Tetragonal Ca3TiO5 from first principles

This crystal was derived from Ba3TiO5 (I4/mcm) by replacing Ba by Ca.

Method
PBEsol: plane-wave DFT (GPAW), gave the structure
LDA+U: local-orbital DFT (SIESTA; U = 3 eV on Ti 3d), relaxed for itself
MACE-MPA-0: machine-learned potential, relaxed for itself

Computing times, on virtual CPUs of a shared server
Method | k-points | One run
PBEsol (GPAW) | 4×4×4 | 4 min on 8 CPUs
LDA+U (SIESTA) | 4×4×4 | not given
MACE-MPA-0 | n/a | under 1 s on 1 CPU
One run is the wall time to compute the 18-atom cell from scratch, at fixed geometry with those k-points, plus any analysis of its bands, orbitals and charges, which differs between methods.

A machine-learned potential finds that this structure, once disturbed, distorts and gains at least 43 meV per atom.

Structure
{"space_group": "I4/mcm (No. 140)", "abc_angstrom": [6.464, 6.464, 11.142], "angles": [90, 90, 90], "sites": [["O", "16l", 0.3462, 0.1538, 0.1494], ["O", "4c", 0, 0, 0], ["Ti", "4b", 0, 0.5, 0.25], ["Ca", "4a", 0, 0, 0.25], ["Ca", "8h", 0.1804, 0.3196, 0]]}

Ti has 4 O at 1.80 Å.

Properties
Band gap (eV): PBEsol gives 2.93, LDA+U gives 2.76
Formation energy (eV/atom): PBEsol gives −2.995, MACE-MPA-0 gives −3.085
Volume per atom (Å³): PBEsol gives 12.93, LDA+U gives 12.38, MACE-MPA-0 gives 13.65
Bulk modulus (GPa): MACE-MPA-0 gives 88
Harmonic-mean hole mass (m_e): PBEsol gives 1.27

In PBEsol the valence edge is mainly O p; the conduction edge is mainly Ti d.

Stability
At 0 K, MACE-MPA-0 finds it unstable, with imaginary vibration at the zone centre (down to 156i cm⁻¹).